Relaxed structures: Ba2ZrSnO6

One point defect at a time was put into Ba2ZrSnO6: Ba interstitial; F interstitial. The perfect cell has 30 atoms. Its lattice was held, and the atoms relaxed.

A neutral Ba interstitial in Ba2ZrSnO6 (P4/mmm), 30-atom cell, relaxed in PBE (GPAW):
{"group": "Cmmm", "cell": {"a": 5.955, "b": 17.866, "c": 8.351}, "sites": [["Ba", "2a", 0, 0, 0], ["Ba", "4k", 0, 0, 0.3273], ["Ba", "8n", 0, 0.3345, 0.2476], ["O", "4e", 0.25, 0.25, 0], ["O", "4f", 0.25, 0.25, 0.5], ["O", "4l", 0, 0.5, 0.2459], ["O", "8n", 0, 0.1651, 0.2487], ["O", "8p", 0.2205, 0.4036, 0], ["O", "8q", 0.2496, 0.0856, 0.5], ["Sn", "2c", 0, 0.5, 0.5], ["Sn", "4j", 0, 0.1726, 0.5], ["Zr", "2b", 0, 0.5, 0], ["Zr", "4i", 0, 0.1726, 0]]}

A neutral F interstitial in Ba2ZrSnO6 (P4/mmm), 30-atom cell, spin-polarized, relaxed in PBE (GPAW):
31
Lattice="-4.211 -4.211 0 0 0 -8.3508 8.422 -4.211 0" pbc="T T T"
O 4.176 -6.458 -8.344
Zr 6.141 -6.257 -8.344
O -0.022 -6.2 -8.344
Zr 2.01 -6.233 -8.344
O 2.742 -4.22 -8.344
O -2.049 -4.096 -8.344
O 6.109 -4.112 -8.344
O 0.798 -3.572 -8.344
Zr 2.134 -2.055 -8.344
F -0.117 -1.394 -8.344
Ba 4.14 -8.295 -6.184
O 2.056 -6.216 -6.235
O 6.293 -6.214 -6.247
Ba 4.196 -4.104 -6.185
O 2.04 -1.992 -6.235
Ba -0.138 -4.174 -6.117
O -0.067 -6.27 -4.168
Sn 2.056 -6.208 -4.168
O 4.17 -6.169 -4.168
Sn 6.264 -6.213 -4.168
O -2.254 -4.116 -4.168
O 2.023 -4.124 -4.168
O 6.333 -4.105 -4.168
O -0.075 -2.048 -4.168
Sn 2.015 -2.035 -4.168
Ba 4.14 -8.295 -2.153
Ba -0.138 -4.174 -2.22
Ba 4.196 -4.104 -2.152
O 2.056 -6.216 -2.102
O 6.293 -6.214 -2.089
O 2.04 -1.992 -2.102
